Relaxed structures: In8PAs7

In In8PAs7, one As atom in 14 (site 5 of 5) was replaced by C, Si or Se. All runs used one cell of 32 atoms, in which the atoms and the lattice relaxed.

In8PAs7 (Pmm2), relaxed in r2SCAN:
{"group": "Pmm2", "cell": {"a": 4.305, "b": 8.611, "c": 12.144}, "sites": [["As", "1a", 0, 0, 0.5], ["As", "1b", 0, 0.5, 0.0004], ["As", "1b", 0, 0.5, 0.5], ["As", "2h", 0.5, 0.248, 0.7521], ["As", "2h", 0.5, 0.2486, 0.2479], ["In", "1c", 0.5, 0, 0.3747], ["In", "1c", 0.5, 0, 0.881], ["In", "1d", 0.5, 0.5, 0.3731], ["In", "1d", 0.5, 0.5, 0.8751], ["In", "2g", 0, 0.2447, 0.1219], ["In", "2g", 0, 0.2493, 0.6261], ["P", "1a", 0, 0, 0.9997]]}

In8PAs7 (Pmm2), relaxed in PBEsol:
{"group": "Pmm2", "cell": {"a": 4.291, "b": 8.587, "c": 12.089}, "sites": [["As", "1a", 0, 0, 0.5001], ["As", "1b", 0, 0.5, 0.0005], ["As", "1b", 0, 0.5, 0.5], ["As", "2h", 0.5, 0.2478, 0.7522], ["As", "2h", 0.5, 0.2486, 0.2478], ["In", "1c", 0.5, 0, 0.3746], ["In", "1c", 0.5, 0, 0.8812], ["In", "1d", 0.5, 0.5, 0.373], ["In", "1d", 0.5, 0.5, 0.8751], ["In", "2g", 0, 0.2444, 0.1217], ["In", "2g", 0, 0.2493, 0.6261], ["P", "1a", 0, 0, 0.9997]]}

In8PAs7 (Pmm2), relaxed in r2SCAN+rVV10:
{"group": "Pmm2", "cell": {"a": 4.286, "b": 8.574, "c": 12.091}, "sites": [["As", "1a", 0, 0, 0.5001], ["As", "1b", 0, 0.5, 0.0004], ["As", "1b", 0, 0.5, 0.5], ["As", "2h", 0.5, 0.2479, 0.7521], ["As", "2h", 0.5, 0.2486, 0.2479], ["In", "1c", 0.5, 0, 0.3747], ["In", "1c", 0.5, 0, 0.881], ["In", "1d", 0.5, 0.5, 0.3731], ["In", "1d", 0.5, 0.5, 0.8751], ["In", "2g", 0, 0.2447, 0.1219], ["In", "2g", 0, 0.2494, 0.6261], ["P", "1a", 0, 0, 0.9997]]}

C substituting for As (site 5 of 5) in In8PAs7 (Pmm2), 1 in 14, relaxed in r2SCAN:
32
Lattice="8.4926 0 0 0 -8.4675 0 -4.2463 0 -12.0961" pbc="T T T"
C -4.246 -4.234 -12.094
P 0 0 -12.094
As 0 -4.234 -12.024
In -2.421 -4.234 -10.816
In 2.421 -4.234 -10.816
In -2.157 0 -10.677
In 2.157 0 -10.677
As -2.162 -6.314 -9.162
As 2.162 -6.314 -9.162
As -2.162 -2.153 -9.162
As 2.162 -2.153 -9.162
In 0 -6.307 -7.667
In 0 -2.16 -7.667
In 4.246 -6.392 -7.568
In 4.246 -2.076 -7.568
As 0 -4.234 -6.052
As 4.246 -4.234 -6.051
As 0 0 -6.133
As 4.246 0 -5.948
In 2.132 -4.234 -4.495
In 6.361 -4.234 -4.495
In 2.048 0 -4.472
In 6.445 0 -4.472
As 2.056 -6.337 -2.929
As 6.437 -6.337 -2.929
As 2.056 -2.131 -2.929
As 6.437 -2.131 -2.929
In 4.246 -6.361 -1.475
In 4.246 -2.106 -1.475
In 0 -6.098 -1.237
In 0 -2.369 -1.237
P 0 0 -0.058

C substituting for As (site 5 of 5) in In8PAs7 (Pmm2), 1 in 14, relaxed in PBEsol:
32
Lattice="8.458 0 0 0 -8.4308 0 -4.229 0 -12.0439" pbc="T T T"
C -4.229 -4.215 -12.043
As 0 -4.215 -11.963
P 0 0 -12.042
In -2.416 -4.215 -10.772
In 2.416 -4.215 -10.772
In -2.149 0 -10.636
In 2.149 0 -10.636
As -2.154 -6.285 -9.126
As 2.154 -6.285 -9.126
As -2.154 -2.146 -9.126
As 2.154 -2.146 -9.126
In 0 -6.276 -7.637
In 0 -2.155 -7.637
In 4.229 -6.369 -7.536
In 4.229 -2.062 -7.536
As 0 0 -6.114
As 0 -4.215 -6.022
As 4.229 -4.215 -6.029
As 4.229 0 -5.914
In 2.127 -4.215 -4.474
In 6.331 -4.215 -4.474
In 2.035 0 -4.452
In 6.423 0 -4.452
As 2.044 -6.31 -2.913
As 6.414 -6.31 -2.913
As 2.044 -2.121 -2.913
As 6.414 -2.121 -2.913
In 4.229 -6.334 -1.467
In 4.229 -2.097 -1.467
In 0 -6.07 -1.226
In 0 -2.361 -1.226
P 0 0 -0.066

C substituting for As (site 5 of 5) in In8PAs7 (Pmm2), 1 in 14, relaxed in r2SCAN+rVV10:
32
Lattice="8.4563 0 0 0 -8.4302 0 -4.2281 0 -12.0466" pbc="T T T"
C -4.228 -4.215 -12.045
As 0 -4.215 -11.97
P 0 0 -12.045
In -2.411 -4.215 -10.771
In 2.411 -4.215 -10.771
In -2.148 0 -10.634
In 2.148 0 -10.634
As -2.154 -6.286 -9.125
As 2.154 -6.286 -9.125
As -2.154 -2.145 -9.125
As 2.154 -2.145 -9.125
In 0 -6.277 -7.639
In 0 -2.153 -7.639
In 4.228 -6.367 -7.535
In 4.228 -2.063 -7.535
As 0 0 -6.113
As 0 -4.215 -6.026
As 4.228 -4.215 -6.028
As 4.228 0 -5.917
In 2.124 -4.215 -4.477
In 6.332 -4.215 -4.477
In 2.035 0 -4.453
In 6.421 0 -4.453
As 2.045 -6.309 -2.916
As 6.412 -6.309 -2.916
As 2.045 -2.121 -2.916
As 6.412 -2.121 -2.916
In 4.228 -6.332 -1.47
In 4.228 -2.098 -1.47
In 0 -6.071 -1.231
In 0 -2.359 -1.231
P 0 0 -0.063

Si substituting for As (site 5 of 5) in In8PAs7 (Pmm2), 1 in 14, relaxed in r2SCAN:
32
Lattice="8.5381 0 0 0 -8.5997 0 -4.2691 0 -12.2377" pbc="T T T"
As 0 -4.3 -12.228
In -2.147 0 -10.792
In 2.147 0 -10.792
In -2.198 -4.3 -10.712
In 2.198 -4.3 -10.712
As -2.122 -6.467 -9.209
As 2.122 -6.467 -9.209
As -2.122 -2.133 -9.209
As 2.122 -2.133 -9.209
In 4.269 -6.457 -7.673
In 4.269 -2.142 -7.673
In 0 -6.457 -7.642
In 0 -2.142 -7.642
As 0 -4.3 -6.11
As 4.269 -4.3 -6.133
As 0 0 -6.108
As 4.269 0 -6.138
In 2.145 -4.3 -4.551
In 6.394 -4.3 -4.551
In 2.146 0 -4.585
In 6.392 0 -4.585
As 2.129 -6.471 -3.039
As 6.409 -6.471 -3.039
As 2.129 -2.129 -3.039
As 6.409 -2.129 -3.039
In 4.269 -6.488 -1.49
In 0 -6.443 -1.453
In 0 -2.157 -1.453
In 4.269 -2.112 -1.49
Si 0 -4.3 -0.031
P 0 0 -0.026
P 4.269 0 -0.003

Si substituting for As (site 5 of 5) in In8PAs7 (Pmm2), 1 in 14, relaxed in PBEsol:
32
Lattice="8.5095 0 0 0 -8.562 0 -4.2547 0 -12.1979" pbc="T T T"
As 0 -4.281 -12.184
In -2.139 0 -10.76
In 2.139 0 -10.76
In -2.192 -4.281 -10.681
In 2.192 -4.281 -10.681
As -2.113 -6.439 -9.181
As 2.113 -6.439 -9.181
As -2.113 -2.123 -9.181
As 2.113 -2.123 -9.181
In 4.255 -6.428 -7.652
In 4.255 -2.134 -7.652
In 0 -6.429 -7.618
In 0 -2.133 -7.618
As 0 -4.281 -6.088
As 4.255 -4.281 -6.113
As 0 0 -6.086
As 4.255 0 -6.12
In 2.141 0 -4.571
In 6.369 0 -4.571
In 2.138 -4.281 -4.535
In 6.371 -4.281 -4.535
As 2.122 -6.444 -3.025
As 6.388 -6.444 -3.025
As 2.122 -2.119 -3.025
As 6.388 -2.119 -3.025
In 4.255 -6.46 -1.48
In 4.255 -2.102 -1.48
In 0 -6.418 -1.449
In 0 -2.144 -1.449
Si 0 -4.281 -0.03
P 0 0 -0.025
P 4.255 0 -0.002

Si substituting for As (site 5 of 5) in In8PAs7 (Pmm2), 1 in 14, relaxed in r2SCAN+rVV10:
32
Lattice="8.4989 0 0 0 -8.5632 0 -4.2494 0 -12.1891" pbc="T T T"
As 0 -4.282 -12.178
In -2.188 -4.282 -10.668
In 2.188 -4.282 -10.668
In -2.137 0 -10.749
In 2.137 0 -10.749
As -2.111 -6.441 -9.173
As 2.111 -6.441 -9.173
As -2.111 -2.123 -9.173
As 2.111 -2.123 -9.173
In 0 -6.43 -7.61
In 4.249 -6.429 -7.644
In 0 -2.133 -7.61
In 4.249 -2.134 -7.644
As 0 -4.282 -6.085
As 4.249 -4.282 -6.11
As 0 0 -6.082
As 4.249 0 -6.116
In 2.138 0 -4.567
In 6.361 0 -4.567
In 2.135 -4.282 -4.532
In 6.364 -4.282 -4.532
As 2.12 -6.444 -3.027
As 6.379 -6.444 -3.027
As 2.12 -2.119 -3.027
As 6.379 -2.119 -3.027
In 4.249 -6.46 -1.482
In 4.249 -2.104 -1.482
In 0 -6.416 -1.449
In 0 -2.147 -1.449
Si 0 -4.282 -0.032
P 0 0 -0.028
P 4.249 0 -0.003

Se substituting for As (site 5 of 5) in In8PAs7 (Pmm2), 1 in 14, relaxed in r2SCAN:
32
Lattice="8.6396 0 0 0 -8.6578 0 -4.3198 0 -12.1886" pbc="T T T"
Se 4.32 -4.329 -12.183
P 4.32 0 -12.157
In -2.144 0 -10.74
In 2.144 0 -10.74
In -2.074 -4.329 -10.603
In 2.074 -4.329 -10.603
As -2.17 -6.523 -9.164
As 2.17 -6.523 -9.164
As -2.17 -2.134 -9.164
As 2.17 -2.134 -9.164
In 0 -6.501 -7.63
In 4.32 -6.495 -7.612
In 0 -2.157 -7.63
In 4.32 -2.163 -7.612
As 0 -4.329 -6.105
As 4.32 -4.329 -6.086
As 0 0 -6.096
As 4.32 0 -6.091
In 2.151 -4.329 -4.561
In 6.489 -4.329 -4.561
In 2.157 0 -4.57
In 6.483 0 -4.57
As 2.165 -6.499 -3.028
As 6.474 -6.499 -3.028
As 2.165 -2.159 -3.028
As 6.474 -2.159 -3.028
In 0 -6.619 -1.535
In 4.32 -6.558 -1.493
In 4.32 -2.1 -1.493
In 0 -2.038 -1.535
As 4.32 -4.329 -0.041
P 4.32 0 -0.001

Se substituting for As (site 5 of 5) in In8PAs7 (Pmm2), 1 in 14, relaxed in PBEsol:
32
Lattice="8.61 0 0 0 -8.623 0 -4.305 0 -12.1289" pbc="T T T"
Se 4.305 -4.311 -12.126
P 0 0 -12.127
P 4.305 0 -12.095
In -2.137 0 -10.692
In 2.137 0 -10.692
In -2.07 -4.311 -10.553
In 2.07 -4.311 -10.553
As -2.165 -6.5 -9.118
As 2.165 -6.5 -9.118
As -2.165 -2.123 -9.118
As 2.165 -2.123 -9.118
In 0 -6.473 -7.599
In 4.305 -6.47 -7.571
In 0 -2.15 -7.599
In 4.305 -2.153 -7.571
As 0 -4.311 -6.078
As 4.305 -4.311 -6.053
As 0 0 -6.073
As 4.305 0 -6.053
In 2.142 -4.311 -4.54
In 6.468 -4.311 -4.54
In 2.144 0 -4.545
In 6.466 0 -4.545
As 2.159 -6.471 -3.013
As 6.451 -6.471 -3.013
As 2.159 -2.151 -3.013
As 6.451 -2.151 -3.013
In 0 -6.593 -1.527
In 4.305 -6.535 -1.483
In 4.305 -2.088 -1.483
In 0 -2.03 -1.527
As 4.305 -4.311 -0.044

Se substituting for As (site 5 of 5) in In8PAs7 (Pmm2), 1 in 14, relaxed in r2SCAN+rVV10:
32
Lattice="8.602 0 0 0 -8.6209 0 -4.301 0 -12.1322" pbc="T T T"
Se 4.301 -4.31 -12.128
P 4.301 0 -12.099
In -2.135 0 -10.69
In 2.135 0 -10.69
In -2.066 -4.31 -10.556
In 2.066 -4.31 -10.556
As -2.161 -6.495 -9.122
As 2.161 -6.495 -9.122
As -2.161 -2.126 -9.122
As 2.161 -2.126 -9.122
In 0 -6.473 -7.596
In 4.301 -6.467 -7.576
In 4.301 -2.153 -7.576
In 0 -2.148 -7.596
As 0 -4.31 -6.079
As 4.301 -4.31 -6.057
As 0 0 -6.07
As 4.301 0 -6.061
In 2.14 -4.31 -4.539
In 6.462 -4.31 -4.539
In 2.146 0 -4.548
In 6.456 0 -4.548
As 2.155 -6.471 -3.014
As 6.447 -6.471 -3.014
As 2.155 -2.15 -3.014
As 6.447 -2.15 -3.014
In 0 -6.59 -1.526
In 4.301 -6.53 -1.487
In 4.301 -2.091 -1.487
In 0 -2.031 -1.526
As 4.301 -4.31 -0.043
P 4.301 0 0
